Hg4LaZn (Pmma)

Hg4LaZn was derived from Mg4LaZn (Pmma) by replacing Mg by Hg.

Method
VASP relaxed the cell in PBEsol, with PBE PAW potentials (Zn, La, Hg), a 450 eV cutoff, Gaussian smearing of 0.1 eV. That geometry also served for the hybrid HSE06 (VASP) and the hybrid HSE12s (VASP). A copy was also relaxed with the machine-learned potential PET-OMAD-S.

Computing times, on virtual CPUs of a shared Intel Xeon server
Method | k-points | One run
PBEsol (VASP) | 4×7×4 | not given
v2-sregTM (VASP) | 4×7×4 | not given
r2SCAN (GPAW) | 4×7×4 | 48 min on 8 CPUs
HSE06 (VASP) | 4×8×4 | not given
HSE12s (VASP) | 4×8×4 | not given
PET-OMAD-S | n/a | under 1 s on 1 CPU
One run is the wall time to compute the 12-atom cell from scratch, at fixed geometry with those k-points, plus any analysis of its bands, orbitals and charges, which differs between methods. HSE06 (VASP) takes its exact exchange from every second k-point along each axis.

HSE06 tends to make a metal's bands too wide and its moments too large, so a GGA is often nearer to measurement. HSE12s tends to make a metal's bands too wide and its moments too large, so a GGA is often nearer to measurement. HSE12s is a refit of the screened hybrid HSE06, with more exact exchange of half the range. The density of states is a broadened average over interpolated bands, and can be 20% or more from the value at the Fermi level itself.

Structure
The crystal is orthorhombic (Pmma). Its primitive cell in extended XYZ format, in Å:
12
Lattice="7.8354 0 0 0 4.4493 0 0 0 7.8558" pbc="T T T"
Hg 0 0 0
Hg 3.918 0 0
Hg 1.959 2.225 0.595
Hg 5.877 2.225 7.261
Hg 0.471 2.225 5.325
Hg 7.364 2.225 2.531
Hg 3.447 2.225 5.325
Hg 4.389 2.225 2.531
Zn 1.959 0 6.055
Zn 5.877 0 1.801
La 1.959 0 2.938
La 5.877 0 4.918

Properties
Property | Method and value
Formation energy (eV/atom) | PBEsol gives −0.320, PET-OMAD-S gives −0.310
Volume per atom (Å³) | PBEsol gives 22.82, PET-OMAD-S gives 22.83
Bulk modulus (GPa) | PET-OMAD-S gives 60
Density of states within 0.4 eV of E_F (states/eV per atom) | PBEsol gives 0.42, HSE06 gives 0.31, HSE12s gives 0.33

It has no band gap in PBEsol. It has none in HSE06 or HSE12s either.

Stability
At 0 K, PET-OMAD-S finds a vibration that is very soft or unstable.